Relaxed structures from a DFT study of P on O's site in BaTiO3 (P4mm)

They can include metastable forms and reference structures, such as a clean host or a free molecule. Learned potentials proposed many of the starting structures, and made any amorphous part.

A periodic cell (Ba26O77PTi26, charge -1), relaxed in r2SCAN:
130
Lattice="11.9159 3.972 0 0 11.9159 -4.1134 3.972 0 12.3402" pbc="T T T"
Ti 9.913 9.94 -2.165
Ti 1.974 9.95 -2.127
Ti 5.959 9.92 -2.132
Ti 9.898 13.89 -2.132
O 1.985 7.941 -1.999
O 5.966 7.937 -1.997
O 3.986 9.917 -1.997
O 7.948 9.923 -1.997
O 11.907 9.938 -2.019
O 5.963 11.899 -1.996
O 9.92 11.908 -1.996
O 7.944 13.896 -1.989
O 11.901 13.891 -2
O 1.984 11.863 -1.854
P 1.982 1.985 0.027
Ba 4.05 4.048 -0.029
Ba 7.937 3.967 -0.018
Ba 3.96 7.931 -0.022
Ba 7.949 7.928 -0.021
Ba 11.837 8.018 -0.032
Ba 3.99 11.89 0.021
Ba 7.933 11.916 -0.02
Ba 11.924 11.906 -0.026
O 5.918 1.987 0.137
O 1.984 5.913 0.126
O 5.984 5.978 0.121
O 9.966 5.953 0.119
O 1.985 9.895 0.133
O 5.963 9.906 0.111
O 9.905 9.95 0.118
O 9.933 13.891 0.112
Ti 5.916 1.987 2.003
Ti 1.986 5.917 1.98
Ti 5.975 5.967 1.975
Ti 9.958 5.951 1.979
Ti 1.975 9.898 1.968
Ti 5.955 9.916 1.966
Ti 9.918 9.932 1.963
Ti 9.92 13.892 1.965
O 5.965 3.985 2.115
O 9.919 3.962 2.114
O 3.985 5.964 2.111
O 7.948 5.961 2.117
O 1.983 7.938 2.123
O 5.964 7.943 2.111
O 9.922 7.955 2.108
O 3.974 9.915 2.108
O 7.943 9.926 2.112
O 11.903 9.934 2.108
O 5.958 11.897 2.089
O 9.928 11.915 2.113
O 7.964 13.901 2.093
O 11.918 13.892 2.106
Ti 1.982 1.974 2.221
O 11.863 5.954 2.25
O 4.014 1.983 2.255
O 1.983 4.019 2.256
Ba 11.89 3.944 4.131
Ba 3.993 3.992 4.131
Ba 7.934 3.97 4.092
Ba 3.967 7.937 4.088
Ba 7.941 7.938 4.089
Ba 11.893 7.959 4.127
Ba 3.957 11.896 4.061
Ba 7.945 11.907 4.06
Ba 11.913 11.912 4.085
O 5.98 1.986 4.234
O 5.96 5.976 4.227
O 9.9 5.96 4.248
O 5.955 9.893 4.19
O 9.928 9.93 4.227
O 9.966 13.898 4.192
O 13.892 13.891 4.224
O 1.97 1.986 4.285
O 13.895 9.955 4.25
Ti 5.946 9.951 6.039
Ti 9.891 13.902 6.042
Ti 5.954 1.986 6.108
Ti 5.955 5.98 6.081
Ti 9.92 5.959 6.081
Ti 13.892 5.95 6.137
Ti 9.926 9.928 6.069
Ti 13.891 9.938 6.082
O 5.954 11.885 6.065
Ti 13.871 13.89 6.065
O 3.956 1.987 6.215
O 5.958 3.994 6.204
O 9.928 3.972 6.223
O 13.892 3.963 6.234
O 3.966 5.975 6.226
O 7.94 5.972 6.232
O 11.9 5.96 6.231
O 5.956 7.954 6.218
O 9.925 7.951 6.228
O 13.891 7.953 6.237
O 3.965 9.925 6.21
O 7.947 9.928 6.212
O 11.91 9.937 6.228
O 9.936 11.912 6.216
O 13.893 11.923 6.235
O 11.921 13.902 6.221
O 5.963 1.987 8.159
Ba 3.962 3.993 8.175
Ba 7.946 3.984 8.172
Ba 11.905 3.962 8.203
Ba 3.975 7.961 8.206
Ba 7.928 7.961 8.207
Ba 11.903 7.952 8.205
Ba 8.017 11.838 8.206
Ba 11.897 11.935 8.209
Ba 15.806 15.806 8.203
O 5.954 6.003 8.304
O 9.928 5.967 8.335
O 13.86 5.957 8.3
O 13.888 9.947 8.336
O 9.95 9.907 8.355
O 5.954 9.971 8.356
O 13.872 13.88 8.354
Ti 5.933 1.987 10.069
O 3.938 1.987 10.17
O 7.984 1.988 10.181
O 5.955 4.009 10.177
Ti 5.956 5.947 10.153
Ti 9.939 5.967 10.175
Ti 13.908 5.954 10.16
O 9.942 3.979 10.325
O 13.891 3.974 10.324
O 7.951 5.966 10.322
O 11.918 5.959 10.327
O 13.893 7.945 10.32

A periodic cell (Ba26O77PTi26, charge +1), relaxed in r2SCAN:
130
Lattice="11.9159 3.972 0 0 11.9159 -4.1134 3.972 0 12.3402" pbc="T T T"
Ti 9.896 9.934 -2.188
Ti 1.999 9.908 -2.117
Ti 5.949 9.936 -2.142
Ti 9.947 13.863 -2.135
O 5.959 7.932 -2
O 1.991 7.963 -1.994
O 3.998 9.914 -1.985
O 7.946 9.94 -2.007
O 11.895 9.98 -2.043
O 5.982 11.909 -1.988
O 9.913 11.938 -1.996
O 7.963 13.932 -1.974
O 11.911 13.91 -1.99
O 2.082 11.874 -1.784
Ba 11.779 8.107 -0.095
Ba 4 4.026 -0.006
Ba 7.914 3.956 -0.05
O 9.881 5.957 0.05
Ba 3.952 7.922 -0.02
Ba 7.91 7.96 -0.047
Ba 7.938 11.91 -0.003
Ba 11.922 11.899 -0.018
O 1.979 5.917 0.142
O 5.963 5.965 0.125
O 5.969 9.908 0.138
O 9.889 9.963 0.135
Ba 4.05 11.838 0.098
O 9.927 13.897 0.119
P 1.76 2.011 0.21
O 5.946 1.981 0.153
O 1.983 9.89 0.153
O 12.412 5.966 1.402
Ti 9.767 5.953 1.905
Ti 6.035 1.991 1.999
Ti 1.939 5.875 2.003
Ti 5.875 5.96 1.974
Ti 1.975 9.843 1.989
Ti 5.95 9.903 1.998
Ti 9.891 9.957 1.982
Ti 9.924 13.913 1.962
O 5.977 3.982 2.126
O 10.001 4.033 2.104
O 4.007 5.985 2.12
O 7.966 5.955 2.088
O 5.983 7.933 2.121
O 10 7.883 2.098
O 1.985 7.957 2.138
O 3.978 9.913 2.13
O 7.97 9.897 2.132
O 11.92 9.921 2.123
O 5.973 11.887 2.123
O 9.925 11.9 2.125
O 7.953 13.895 2.119
O 11.896 13.898 2.12
O 4.081 1.977 2.274
O 2.076 4.038 2.297
Ti 2.254 1.888 2.409
Ba 11.921 3.92 4.142
Ba 7.952 3.981 4.111
Ba 3.971 7.93 4.106
Ba 7.955 7.939 4.098
Ba 11.922 7.965 4.12
Ba 3.962 11.886 4.085
Ba 7.938 11.914 4.095
Ba 11.896 11.902 4.096
Ba 4.031 4.016 4.194
O 5.977 5.965 4.228
O 10.005 5.953 4.179
O 5.968 9.879 4.193
O 9.921 9.922 4.225
O 13.897 9.966 4.249
O 13.871 13.886 4.212
O 1.903 2.002 4.276
O 5.993 1.984 4.257
O 9.882 13.895 4.255
Ti 5.967 9.963 6.037
Ti 13.888 13.846 6.045
Ti 5.992 2.003 6.11
Ti 5.981 6.005 6.09
Ti 9.958 5.971 6.052
Ti 9.929 9.932 6.069
Ti 13.898 9.903 6.084
O 5.916 11.858 6.096
Ti 9.928 13.907 6.091
O 3.936 1.984 6.211
O 5.966 3.964 6.229
O 9.924 3.959 6.211
O 13.887 3.994 6.241
Ti 13.914 5.903 6.236
O 3.969 5.973 6.225
O 7.959 5.955 6.193
O 11.883 5.957 6.244
O 5.966 7.93 6.223
O 9.921 7.938 6.208
O 13.884 7.975 6.237
O 3.943 9.886 6.185
O 7.932 9.919 6.218
O 11.889 9.935 6.215
O 9.894 11.912 6.234
O 13.869 11.936 6.23
O 11.87 13.892 6.219
Ba 15.773 15.725 8.144
O 5.935 1.979 8.242
Ba 3.96 3.995 8.184
Ba 7.947 3.99 8.196
Ba 11.885 3.959 8.216
Ba 3.981 7.943 8.197
Ba 11.895 7.946 8.204
Ba 7.942 7.95 8.2
Ba 7.979 11.857 8.223
Ba 11.9 11.911 8.198
O 5.969 6.002 8.304
O 9.912 5.957 8.337
O 13.862 5.958 8.275
O 13.877 9.96 8.32
O 9.931 9.916 8.352
O 5.959 9.969 8.378
O 13.858 13.876 8.361
Ti 5.916 2.006 10.106
O 3.9 1.986 10.232
O 5.916 4.019 10.192
Ti 5.959 5.938 10.154
Ti 13.892 5.934 10.198
Ti 9.925 5.98 10.175
O 9.896 3.952 10.347
O 13.864 3.968 10.304
O 11.89 5.949 10.312
O 7.93 5.961 10.333
O 13.868 7.964 10.294
O 7.831 1.982 10.409

A periodic cell (Ba26O77PTi26, charge +3), relaxed in r2SCAN:
130
Lattice="11.9159 3.972 0 0 11.9159 -4.1134 3.972 0 12.3402" pbc="T T T"
Ti 9.832 9.989 -2.267
Ti 1.982 9.8 -2.151
Ti 5.926 9.926 -2.18
Ti 9.948 13.898 -2.17
O 1.987 7.923 -1.992
O 5.958 7.94 -2.016
O 3.989 9.896 -1.996
O 7.928 9.95 -2.043
O 5.988 11.902 -1.994
O 9.895 11.944 -2.041
O 7.967 13.927 -1.998
O 11.914 13.891 -2.002
O 2.065 11.77 -1.874
Ba 11.592 8.239 -0.247
Ba 4.021 4.016 -0.058
Ba 7.919 3.974 -0.051
Ba 3.97 7.926 -0.019
Ba 7.881 7.954 -0.047
Ba 7.934 11.91 -0.006
Ba 11.863 11.932 -0.028
O 5.947 1.984 0.14
O 1.947 5.952 0.107
O 5.935 5.951 0.135
O 9.906 5.979 0.061
O 9.913 13.896 0.131
O 1.978 9.894 0.16
O 5.973 9.895 0.173
O 9.815 10.014 0.166
Ba 4.116 11.757 0.164
P 1.402 2.561 0.936
O 1.947 3.76 1.907
Ti 9.794 5.972 1.913
O 12.103 5.984 1.882
Ti 1.915 6.063 1.941
Ti 6.069 1.962 1.973
Ti 5.872 5.93 1.976
Ti 5.961 9.877 2.027
Ti 9.863 9.948 2.014
Ti 1.951 9.956 1.992
Ti 9.891 13.89 1.976
O 5.957 3.968 2.126
O 9.979 4.012 2.089
O 3.942 5.899 2.108
O 7.957 5.952 2.086
O 1.96 7.907 2.119
O 5.941 7.915 2.148
O 9.936 7.931 2.093
O 3.962 9.896 2.147
O 11.913 9.905 2.103
O 5.957 11.901 2.143
O 11.905 13.89 2.125
O 13.895 15.868 2.138
O 4.102 1.9 2.237
O 7.928 9.905 2.176
O 9.912 11.921 2.157
Ti 2.385 1.573 2.609
Ba 7.949 3.972 4.099
Ba 3.948 7.93 4.105
Ba 7.93 7.925 4.11
Ba 11.893 7.937 4.1
Ba 3.961 11.887 4.117
Ba 7.92 11.917 4.115
Ba 11.878 11.915 4.107
Ba 11.857 3.914 4.151
Ba 4.002 3.996 4.156
O 5.949 5.949 4.225
O 9.977 5.952 4.194
O 9.907 9.928 4.222
O 13.881 9.861 4.187
O 13.876 13.892 4.221
O 5.973 1.974 4.254
O 5.945 9.938 4.253
O 9.879 13.908 4.255
O 1.94 2.002 4.357
Ti 13.869 9.911 6.049
Ti 5.958 1.978 6.083
Ti 5.953 5.95 6.074
Ti 9.93 5.952 6.057
Ti 5.943 9.906 6.089
Ti 9.907 9.923 6.066
Ti 9.893 13.907 6.084
Ti 13.868 13.873 6.053
O 3.958 1.975 6.247
O 7.936 1.989 6.24
O 5.942 3.975 6.218
O 9.92 3.97 6.218
O 3.959 5.957 6.198
O 7.945 5.954 6.196
O 9.913 7.944 6.201
O 5.946 7.954 6.222
O 3.953 9.931 6.216
O 7.922 9.944 6.226
O 11.893 9.93 6.191
O 9.892 11.924 6.227
O 13.879 11.915 6.186
O 11.889 13.905 6.219
O 11.901 5.945 6.256
Ti 13.891 5.949 6.27
O 13.887 7.948 6.253
O 5.922 11.982 6.296
Ba 3.944 4.002 8.185
Ba 7.938 3.986 8.186
Ba 11.871 3.954 8.22
Ba 3.954 7.928 8.166
Ba 7.938 7.925 8.176
Ba 11.871 7.945 8.193
Ba 7.95 11.891 8.196
Ba 11.886 11.926 8.157
Ba 15.826 15.818 8.16
O 5.94 1.998 8.303
O 13.885 5.944 8.3
O 5.958 5.955 8.325
O 9.908 5.956 8.335
O 9.9 9.936 8.325
O 13.849 9.97 8.26
O 13.893 13.914 8.334
O 5.953 9.921 8.356
Ti 5.899 2.008 10.091
Ti 5.942 5.925 10.163
Ti 13.856 5.94 10.193
Ti 9.904 5.968 10.164
O 13.822 7.979 10.232
O 15.848 9.998 10.248
O 3.943 2.023 10.327
O 5.912 3.987 10.337
O 9.91 3.976 10.339
O 13.886 3.987 10.315
O 7.93 5.955 10.329
O 11.908 5.95 10.319
O 7.867 2.015 10.415

A periodic cell (Ba26O77PTi26, atomic moments summing to 0.6 μB), relaxed in r2SCAN:
130
Lattice="11.9159 3.972 0 0 11.9159 -4.1134 3.972 0 12.3402" pbc="T T T"
Ti 9.905 9.94 -2.164
Ti 1.962 9.947 -2.117
Ti 5.947 9.918 -2.128
Ti 9.893 13.884 -2.129
O 1.977 7.935 -1.994
O 5.962 7.935 -1.996
O 3.979 9.914 -1.992
O 7.94 9.924 -1.997
O 11.899 9.938 -2.017
O 5.947 11.908 -1.999
O 9.909 11.91 -1.995
O 7.932 13.901 -1.994
O 11.893 13.888 -1.993
O 1.974 11.86 -1.828
P 1.976 1.984 0.043
Ba 7.926 3.963 -0.018
Ba 4.037 4.064 -0.024
Ba 3.95 7.932 -0.019
Ba 7.936 7.935 -0.021
Ba 11.827 8.032 -0.029
Ba 3.983 11.883 0.028
Ba 7.921 11.914 -0.022
Ba 11.913 11.903 -0.02
O 5.912 1.987 0.129
O 1.975 5.907 0.14
O 5.973 5.973 0.124
O 9.955 5.952 0.116
O 1.972 9.891 0.142
O 5.956 9.906 0.114
O 9.903 9.944 0.122
O 9.919 13.89 0.115
Ti 5.911 1.986 1.986
Ti 1.967 5.916 1.994
Ti 9.912 5.95 1.967
Ti 5.948 5.968 1.977
Ti 1.965 9.89 1.976
Ti 5.947 9.915 1.968
Ti 9.908 9.933 1.968
Ti 9.907 13.89 1.964
O 5.951 3.978 2.112
O 9.925 3.973 2.116
O 3.982 5.964 2.115
O 7.958 5.956 2.112
O 1.974 7.941 2.132
O 5.963 7.936 2.111
O 9.929 7.939 2.109
O 3.966 9.915 2.112
O 7.939 9.919 2.113
O 11.896 9.934 2.116
O 5.951 11.898 2.089
O 9.915 11.912 2.116
O 11.901 13.892 2.115
O 3.957 1.983 2.183
O 11.924 5.953 2.184
Ti 1.948 1.972 2.323
O 1.974 4.021 2.283
Ba 11.875 3.935 4.145
Ba 3.987 3.995 4.14
Ba 7.926 3.968 4.091
Ba 3.959 7.936 4.093
Ba 7.938 7.937 4.092
Ba 11.878 7.965 4.141
Ba 3.95 11.889 4.069
Ba 7.936 11.902 4.064
Ba 11.896 11.912 4.092
O 5.944 1.985 4.218
O 5.958 5.973 4.225
O 9.923 5.956 4.239
O 5.949 9.888 4.189
O 9.917 9.929 4.23
O 9.925 13.899 4.218
O 13.881 13.891 4.231
O 1.968 1.983 4.288
O 13.886 9.957 4.257
Ti 5.938 9.949 6.035
Ti 5.944 1.985 6.089
Ti 5.947 5.98 6.08
Ti 9.91 5.957 6.08
Ti 9.914 9.925 6.073
Ti 13.881 9.94 6.087
O 5.947 11.881 6.059
Ti 9.887 13.901 6.064
Ti 13.867 13.884 6.069
O 3.945 1.984 6.221
O 7.943 1.983 6.2
O 5.951 3.989 6.203
O 9.918 3.97 6.225
O 13.883 3.969 6.243
Ti 13.882 5.946 6.182
O 3.96 5.97 6.225
O 7.941 5.967 6.224
O 11.904 5.956 6.243
O 5.951 7.95 6.217
O 9.92 7.946 6.228
O 13.882 7.945 6.243
O 3.955 9.921 6.213
O 7.938 9.923 6.215
O 11.9 9.935 6.23
O 9.917 11.913 6.225
O 13.882 11.922 6.239
O 11.903 13.902 6.224
O 5.952 1.985 8.162
Ba 3.954 3.997 8.18
Ba 7.938 3.986 8.172
Ba 11.892 3.957 8.21
Ba 3.968 7.957 8.207
Ba 7.921 7.958 8.206
Ba 11.895 7.953 8.208
Ba 8.004 11.819 8.212
Ba 11.889 11.926 8.21
Ba 15.797 15.79 8.208
O 5.949 6.003 8.303
O 9.923 5.964 8.338
O 13.879 5.954 8.313
O 13.882 9.943 8.338
O 9.934 9.909 8.357
O 5.944 9.973 8.367
O 13.868 13.885 8.358
Ti 5.927 1.989 10.032
O 3.968 1.985 10.242
O 5.948 4.009 10.171
Ti 5.944 5.95 10.15
Ti 9.921 5.968 10.175
Ti 13.886 5.952 10.181
O 7.938 1.989 10.251
O 9.926 3.978 10.334
O 13.889 3.976 10.331
O 7.946 5.967 10.325
O 11.922 5.956 10.329
O 13.892 7.938 10.325

A periodic cell (Ba26O77PTi26, charge +2, atomic moments summing to 0.6 μB), relaxed in r2SCAN:
130
Lattice="11.9159 3.972 0 0 11.9159 -4.1134 3.972 0 12.3402" pbc="T T T"
Ti 9.887 9.925 -2.2
Ti 2.002 9.871 -2.129
Ti 5.951 9.932 -2.148
Ti 9.946 13.854 -2.132
O 5.946 7.932 -2.005
O 1.985 7.97 -1.999
O 3.985 9.921 -1.987
O 7.935 9.942 -2.013
O 11.889 9.976 -2.043
O 5.981 11.905 -1.986
O 9.914 11.945 -2.001
O 7.968 13.935 -1.975
O 11.916 13.92 -1.996
O 2.084 11.924 -1.833
Ba 7.914 3.953 -0.056
Ba 7.903 7.952 -0.053
Ba 11.734 8.128 -0.114
Ba 4.022 4.015 -0.016
O 9.888 5.957 0.041
Ba 3.956 7.914 -0.021
Ba 7.944 11.901 -0.004
Ba 11.913 11.896 -0.021
O 1.977 5.915 0.123
O 5.952 5.953 0.126
O 1.984 9.908 0.144
O 5.97 9.9 0.146
O 9.882 9.957 0.135
Ba 4.06 11.817 0.108
O 9.931 13.893 0.122
O 5.942 1.978 0.156
P 1.703 2.036 0.268
O 12.423 5.975 1.41
Ti 9.751 5.954 1.909
Ti 6.047 1.984 1.999
Ti 1.941 5.855 1.982
Ti 5.875 5.949 1.974
Ti 1.968 9.826 1.986
Ti 5.944 9.885 1.998
Ti 9.883 9.96 1.989
Ti 9.925 13.919 1.967
O 5.976 3.978 2.126
O 10.008 4.042 2.099
O 3.999 5.975 2.114
O 7.952 5.955 2.083
O 5.979 7.935 2.131
O 10.005 7.871 2.095
O 1.985 7.955 2.119
O 3.986 9.912 2.133
O 7.973 9.889 2.139
O 11.931 9.908 2.111
O 5.973 11.897 2.127
O 9.928 11.889 2.125
O 7.949 13.892 2.121
O 11.904 13.897 2.113
O 2.082 4 2.229
O 4.096 1.971 2.3
Ti 2.291 1.862 2.472
Ba 11.911 3.922 4.141
Ba 7.963 3.982 4.109
Ba 3.969 7.916 4.107
Ba 7.954 7.931 4.106
Ba 11.918 7.956 4.115
Ba 3.963 11.869 4.094
Ba 7.945 11.898 4.094
Ba 11.901 11.89 4.088
Ba 4.034 4.016 4.194
O 5.972 5.963 4.234
O 9.997 5.952 4.175
O 5.964 9.907 4.229
O 9.922 9.916 4.224
O 13.895 9.944 4.235
O 9.887 13.889 4.241
O 13.872 13.887 4.203
O 1.907 2.016 4.289
O 6.001 1.982 4.256
Ti 13.888 13.825 6.04
Ti 6.005 1.979 6.093
Ti 5.996 5.964 6.091
Ti 9.972 5.977 6.052
Ti 5.973 9.911 6.067
Ti 9.94 9.932 6.071
Ti 13.906 9.877 6.08
Ti 9.942 13.9 6.074
O 3.936 1.986 6.217
O 5.962 3.972 6.23
O 9.922 3.95 6.211
O 13.889 4.004 6.239
O 3.963 5.976 6.224
O 7.944 5.954 6.2
O 11.873 5.956 6.237
O 5.96 7.95 6.236
O 9.913 7.933 6.206
O 13.883 7.99 6.239
O 3.937 9.899 6.19
O 7.921 9.931 6.226
O 11.881 9.932 6.208
O 5.904 11.919 6.181
O 9.891 11.909 6.228
O 13.863 11.945 6.217
O 11.862 13.892 6.212
Ti 13.932 5.88 6.266
Ba 15.743 15.703 8.134
O 5.937 1.982 8.242
Ba 3.956 3.994 8.19
Ba 7.955 3.989 8.195
Ba 11.885 3.955 8.216
Ba 3.973 7.92 8.197
Ba 7.944 7.934 8.202
Ba 11.893 7.943 8.201
Ba 7.992 11.857 8.221
Ba 11.901 11.908 8.192
O 5.962 5.97 8.328
O 9.906 5.953 8.331
O 13.854 5.96 8.262
O 9.919 9.921 8.347
O 13.87 9.963 8.312
O 5.952 9.966 8.369
O 13.859 13.88 8.357
Ti 5.939 1.963 10.062
O 3.882 1.99 10.222
Ti 5.965 5.912 10.175
Ti 13.906 5.918 10.206
Ti 9.94 5.977 10.171
O 9.893 3.945 10.338
O 5.908 3.983 10.27
O 13.854 3.985 10.299
O 7.916 5.95 10.337
O 11.874 5.952 10.309
O 13.854 7.977 10.287
O 7.829 1.981 10.396

A periodic cell (Ba26O77PTi26, charge +5), relaxed in r2SCAN:
130
Lattice="11.9159 3.972 0 0 11.9159 -4.1134 3.972 0 12.3402" pbc="T T T"
Ti 2.01 9.783 -2.166
Ti 5.929 9.927 -2.182
Ti 9.84 10.041 -2.232
Ti 9.969 13.955 -2.169
O 11.884 10.002 -2.072
O 1.986 7.928 -2.008
O 5.928 7.939 -2.015
O 3.982 9.92 -1.988
O 7.943 9.906 -2.036
O 1.978 11.747 -1.97
O 5.985 11.904 -1.982
O 9.887 11.923 -2.043
O 7.976 13.93 -1.991
O 11.901 13.885 -2.013
Ba 11.658 8.239 -0.167
O 1.593 2.225 -0.078
Ba 3.995 4.01 -0.016
Ba 7.913 3.966 -0.024
O 9.907 5.998 -0.022
Ba 3.966 7.945 -0.011
Ba 7.864 7.99 -0.022
Ba 7.938 11.921 0.002
Ba 11.866 11.977 -0.03
O 5.987 1.985 0.127
O 1.942 6.028 0.086
O 5.92 5.959 0.137
O 9.837 10.011 0.139
O 9.917 13.924 0.122
O 1.997 9.931 0.152
O 5.997 9.888 0.208
Ba 4.217 11.671 0.273
P 1.387 2.527 1.43
O 1.75 3.977 1.815
Ti 9.767 6.022 1.91
Ti 1.904 6.114 1.918
O 11.862 6.157 1.851
Ti 6.103 1.951 1.96
Ti 5.857 5.906 1.976
Ti 1.952 9.994 1.987
Ti 9.887 9.983 1.996
Ti 9.891 13.915 1.973
O 4.134 1.995 2.126
O 5.982 3.985 2.121
O 9.971 4.027 2.074
O 3.927 5.903 2.103
O 7.955 5.967 2.057
O 1.968 7.939 2.117
O 9.885 7.957 2.079
Ti 6 9.823 2.086
O 11.883 9.969 2.094
O 9.902 11.944 2.13
O 11.914 13.92 2.109
O 5.956 7.921 2.164
O 3.982 9.91 2.176
O 7.935 9.929 2.181
O 5.979 11.945 2.17
Ti 2.641 1.331 2.804
Ba 7.944 3.981 4.102
Ba 3.954 7.926 4.101
Ba 7.946 7.931 4.116
Ba 11.882 7.962 4.134
Ba 3.993 11.884 4.122
Ba 7.954 11.92 4.095
Ba 11.903 11.931 4.087
Ba 4 4.009 4.16
Ba 11.851 3.955 4.153
O 5.952 5.958 4.219
O 9.963 5.975 4.18
O 5.959 9.947 4.247
O 9.923 9.943 4.221
O 13.879 9.886 4.197
O 9.932 13.925 4.235
O 13.894 13.921 4.232
O 1.993 1.98 4.337
O 5.952 1.978 4.263
Ti 13.877 9.914 6.047
Ti 5.951 1.956 6.099
Ti 5.946 5.917 6.067
Ti 9.914 5.964 6.05
Ti 5.976 9.862 6.094
Ti 9.934 9.946 6.057
Ti 10.033 13.925 6.064
Ti 13.95 13.871 6.057
O 7.943 2.024 6.246
O 5.948 4.017 6.211
O 9.937 4.002 6.204
O 3.964 5.975 6.202
O 7.958 5.979 6.188
O 11.931 5.969 6.248
O 5.951 7.992 6.209
O 9.921 7.973 6.197
O 13.894 7.959 6.233
O 11.906 9.948 6.194
O 3.958 9.951 6.226
O 7.91 9.998 6.226
O 9.927 11.946 6.218
O 13.89 11.951 6.187
O 11.922 13.96 6.21
O 3.964 1.993 6.258
O 13.915 3.972 6.251
O 5.828 12.097 6.286
Ti 13.897 5.973 6.356
Ba 3.95 4.034 8.167
Ba 7.953 4.001 8.152
Ba 11.883 3.965 8.194
Ba 3.948 7.938 8.168
Ba 7.943 7.935 8.164
Ba 11.862 7.98 8.187
Ba 7.974 11.892 8.181
Ba 11.912 11.934 8.155
Ba 15.861 15.808 8.231
O 5.952 5.98 8.317
O 9.896 5.964 8.335
O 13.928 5.959 8.304
O 5.962 9.911 8.336
O 9.903 9.952 8.33
O 13.862 9.963 8.288
O 13.892 13.93 8.335
O 5.903 2.036 8.363
Ti 6.17 2.027 10.161
Ti 5.883 5.933 10.155
Ti 9.79 5.966 10.166
O 5.829 3.98 10.31
O 9.907 3.981 10.344
O 14.002 4.094 10.327
O 7.904 5.931 10.331
O 11.843 5.955 10.312
Ti 13.613 5.97 10.284
O 13.938 7.868 10.253
O 7.949 2.023 10.367

A periodic cell (Ba26O77PTi26, charge +4, atomic moments summing to 0.8 μB), relaxed in r2SCAN:
130
Lattice="11.9159 3.972 0 0 11.9159 -4.1134 3.972 0 12.3402" pbc="T T T"
Ti 9.832 9.994 -2.278
Ti 5.928 9.931 -2.187
Ti 9.962 13.898 -2.178
Ti 1.99 9.796 -2.15
O 7.933 9.961 -2.051
O 1.995 7.929 -1.996
O 5.965 7.946 -2.019
O 3.991 9.911 -1.995
O 5.984 11.911 -1.994
O 9.901 11.952 -2.048
O 7.972 13.931 -2.003
O 11.923 13.902 -2.008
O 2.058 11.802 -1.901
Ba 11.582 8.267 -0.267
Ba 4.05 4.022 -0.069
Ba 7.924 3.969 -0.055
Ba 7.885 7.963 -0.051
Ba 3.976 7.94 -0.026
Ba 7.94 11.907 -0.011
Ba 11.871 11.941 -0.035
O 5.954 1.986 0.141
O 1.955 5.959 0.11
O 5.941 5.956 0.134
O 9.912 5.988 0.052
O 1.987 9.914 0.147
O 9.92 13.898 0.127
O 5.981 9.895 0.175
O 9.832 10.011 0.158
Ba 4.136 11.752 0.165
P 1.356 2.603 0.932
O 12.127 5.984 1.837
O 1.951 3.733 1.859
Ti 9.766 5.969 1.919
Ti 1.922 6.103 1.947
Ti 6.086 1.965 1.973
Ti 5.862 5.931 1.975
Ti 5.965 9.872 2.029
Ti 9.868 9.948 2.014
Ti 1.96 9.983 1.98
Ti 9.896 13.892 1.972
O 5.959 3.97 2.126
O 9.988 4.023 2.086
O 3.943 5.894 2.108
O 7.954 5.955 2.081
O 1.97 7.922 2.11
O 5.946 7.914 2.146
O 9.963 7.919 2.089
O 3.974 9.902 2.144
O 11.933 9.891 2.1
O 5.969 11.902 2.141
O 9.925 11.914 2.145
O 11.917 13.898 2.115
O 13.909 15.875 2.133
O 4.082 1.917 2.216
O 7.947 9.898 2.169
Ti 2.399 1.571 2.632
Ba 7.95 3.971 4.101
Ba 3.962 7.936 4.106
Ba 7.936 7.926 4.11
Ba 11.887 7.95 4.123
Ba 3.974 11.882 4.122
Ba 7.933 11.91 4.111
Ba 11.881 11.921 4.097
O 5.973 1.974 4.249
Ba 11.857 3.914 4.159
Ba 4.027 4.003 4.176
O 5.958 5.952 4.226
O 9.985 5.954 4.186
O 9.92 9.924 4.213
O 13.894 9.859 4.181
O 9.889 13.906 4.248
O 13.885 13.896 4.215
O 1.978 1.981 4.325
O 5.957 9.935 4.252
Ti 13.879 9.917 6.046
Ti 13.875 13.866 6.043
Ti 5.966 1.974 6.08
Ti 5.96 5.945 6.071
Ti 9.93 5.952 6.052
Ti 5.954 9.897 6.087
Ti 9.914 9.924 6.061
Ti 9.907 13.905 6.075
O 3.964 1.973 6.243
O 7.946 1.986 6.235
O 5.954 3.976 6.217
O 9.932 3.974 6.213
O 11.927 5.949 6.241
O 3.97 5.956 6.199
O 7.959 5.957 6.195
O 9.929 7.943 6.195
O 13.9 7.936 6.237
O 5.959 7.955 6.224
O 3.961 9.93 6.211
O 7.933 9.942 6.223
O 11.906 9.928 6.182
O 9.904 11.924 6.22
O 13.887 11.914 6.174
O 11.9 13.907 6.211
Ti 13.902 5.963 6.325
O 5.931 11.986 6.293
Ba 11.89 11.931 8.148
Ba 15.824 15.796 8.148
Ba 3.956 4.007 8.192
Ba 7.954 3.986 8.183
Ba 11.876 3.954 8.223
Ba 3.964 7.925 8.162
Ba 7.95 7.926 8.177
Ba 11.877 7.953 8.196
O 13.857 9.972 8.248
Ba 7.966 11.885 8.185
O 5.945 2.001 8.296
O 5.969 5.946 8.336
O 13.904 5.949 8.294
O 9.924 5.96 8.329
O 9.906 9.942 8.318
O 13.899 13.914 8.327
O 5.959 9.922 8.358
Ti 5.921 1.994 10.08
Ti 5.954 5.922 10.172
Ti 13.861 5.936 10.229
Ti 9.911 5.972 10.158
O 13.831 7.991 10.231
O 15.855 10.005 10.246
O 9.922 3.979 10.333
O 13.897 4 10.311
O 7.941 5.958 10.329
O 11.925 5.959 10.317
O 3.965 2.03 10.366
O 7.877 2.015 10.41
O 5.92 3.981 10.379
